Relaxed structures: InGa4YN6

Biaxial strain was applied to InGa4YN6 in the (0001) plane. Positive strain is tensile. Indices refer to the conventional cell of the ordered crystal (P3m1). The atoms and the rest of the lattice relaxed, so that the only stress is the imposed one.

InGa4YN6 (P3m1), -0.5% biaxial strain in the (0001) plane, relaxed in PBEsol (VASP):
{"group": "P3m1", "cell": {"a": 3.308, "c": 16.398}, "sites": [["Ga", "1a", 0, 0, 0.1695], ["Ga", "1c", "2/3", "1/3", 0.0147], ["Ga", "1c", "2/3", "1/3", 0.3247], ["Ga", "1c", "2/3", "1/3", 0.6623], ["In", "1a", 0, 0, 0.4936], ["N", "1a", 0, 0, 0.2887], ["N", "1a", 0, 0, 0.6265], ["N", "1a", 0, 0, 0.9771], ["N", "1c", "2/3", "1/3", 0.1337], ["N", "1c", "2/3", "1/3", 0.4424], ["N", "1c", "2/3", "1/3", 0.7796], ["Y", "1a", 0, 0, 0.8372]]}

InGa4YN6 (P3m1), -1% biaxial strain in the (0001) plane, relaxed in PBEsol (VASP):
{"group": "P3m1", "cell": {"a": 3.292, "c": 16.448}, "sites": [["Ga", "1a", 0, 0, 0.1697], ["Ga", "1c", "2/3", "1/3", 0.015], ["Ga", "1c", "2/3", "1/3", 0.3248], ["Ga", "1c", "2/3", "1/3", 0.6624], ["In", "1a", 0, 0, 0.4938], ["N", "1a", 0, 0, 0.2885], ["N", "1a", 0, 0, 0.6263], ["N", "1a", 0, 0, 0.977], ["N", "1c", "2/3", "1/3", 0.1336], ["N", "1c", "2/3", "1/3", 0.442], ["N", "1c", "2/3", "1/3", 0.7794], ["Y", "1a", 0, 0, 0.8376]]}

InGa4YN6 (P3m1), -1.5% biaxial strain in the (0001) plane, relaxed in PBEsol (VASP):
{"group": "P3m1", "cell": {"a": 3.275, "c": 16.495}, "sites": [["Ga", "1a", 0, 0, 0.1698], ["Ga", "1c", "2/3", "1/3", 0.0152], ["Ga", "1c", "2/3", "1/3", 0.3249], ["Ga", "1c", "2/3", "1/3", 0.6626], ["In", "1a", 0, 0, 0.4941], ["N", "1a", 0, 0, 0.2882], ["N", "1a", 0, 0, 0.6261], ["N", "1a", 0, 0, 0.9769], ["N", "1c", "2/3", "1/3", 0.1334], ["N", "1c", "2/3", "1/3", 0.4417], ["N", "1c", "2/3", "1/3", 0.7791], ["Y", "1a", 0, 0, 0.838]]}

InGa4YN6 (P3m1), -1.5% biaxial strain in the (0001) plane, other dimensions held, relaxed in PBEsol (VASP):
{"group": "P3m1", "cell": {"a": 3.275, "c": 16.349}, "sites": [["Ga", "1a", 0, 0, 0.1696], ["Ga", "1c", "2/3", "1/3", 0.0149], ["Ga", "1c", "2/3", "1/3", 0.3246], ["Ga", "1c", "2/3", "1/3", 0.6623], ["In", "1a", 0, 0, 0.494], ["N", "1a", 0, 0, 0.2884], ["N", "1a", 0, 0, 0.6264], ["N", "1a", 0, 0, 0.9772], ["N", "1c", "2/3", "1/3", 0.1336], ["N", "1c", "2/3", "1/3", 0.4419], ["N", "1c", "2/3", "1/3", 0.7793], ["Y", "1a", 0, 0, 0.8379]]}
